Crystal record: MnGa2 (P6/mmm)

This crystal was modelled from MnB2 (P6/mmm) by replacing B by Ga.

How was it computed?
r2SCAN: meta-GGA DFT (our DFT code), gave the structure
HSE06: hybrid DFT (our DFT code), relaxed for itself
PBEsol: plane-wave DFT (our DFT code), relaxed for itself

Computing times, on virtual CPUs of a shared AMD EPYC server
Method | k-points | One run
r2SCAN (our DFT code) | 12×12×6 | 47 s on 1 CPU
r2SCAN (GPAW) | 12×12×6 | not given
PBEsol (our DFT code) | 12×12×6 | 29 s on 1 CPU
rSCAN (VASP) | 12×12×6 | not given
HISS (our DFT code) | 10×10×5 | 30 s on 12 CPUs
HSE06 (our DFT code) | 10×10×5 | 27 s on 12 CPUs
PBEsol+DMFT (w2dynamics) | 20×16×16 | not given
One run is the wall time to compute the 6-atom cell from scratch, at fixed geometry with those k-points, plus any analysis of its bands, orbitals and charges, which differs between methods. DMFT's k-points and times are for primitive cells, which can have fewer atoms, and one run covers its bands and all the iterations of its loop.

The cell's proportions changed by 43% as it relaxed. A machine-learned potential finds that this structure, once disturbed, distorts and gains at least 254 meV per atom. r2SCAN tends to overstate a metal's moments. The formation energy's elemental references include antiferromagnetic fcc Mn. HSE06 tends to make a metal's bands too wide and its moments too large, so a GGA is often nearer to measurement. The density of states is a broadened average over interpolated bands, and can be 20% or more from the value at the Fermi level itself. Bulk MnGa2 was computed with one antiparallel order, which can lower its symmetry. At its relaxed geometry under PBEsol, the parallel order ends within 15 meV per magnetic atom, so the true order is left open. That test may not hold for r2SCAN, which finds much larger moments.

Where are the atoms?
data_MnGa2
_symmetry_space_group_name_H-M 'P6/mmm'
_symmetry_Int_Tables_number 191
_cell_length_a 4.27
_cell_length_b 4.27
_cell_length_c 3.007
_cell_angle_alpha 90
_cell_angle_beta 90
_cell_angle_gamma 120
loop_
_atom_site_label
_atom_site_fract_x
_atom_site_fract_y
_atom_site_fract_z
Ga1 0.3333 0.6667 0.5
Mn1 0 0 0

What does the calculation predict?
Method | Formation energy (eV/atom) | Volume per atom (Å³) | Density of states within 0.4 eV of E_F (states/eV per atom)
r2SCAN | 0.001 | 15.83 | 0.42
HSE06 | −0.021 | 17.10 | 0.33
PBEsol | 0.131 | 14.56 | 0.72

It has no band gap in r2SCAN. It has none in HISS or HSE06 either. LDA in the program GPAW has no result, as it relaxes the crystal to another structure. Dynamical mean-field theory (PBEsol+DMFT in w2dynamics; U = 6 eV and J = 0.76 eV on Mn d) describes the paramagnet at 600 K. Such results depend on U and J. The paramagnet is a bad metal, in which d electrons of Mn scatter too strongly to form quasiparticles, so it has no mass enhancement. It has unscreened d moments of up to 3.4 μB.

What is known of its stability?
At 0 K, r2SCAN finds it unstable, with imaginary vibration at the zone centre (down to 93i cm⁻¹).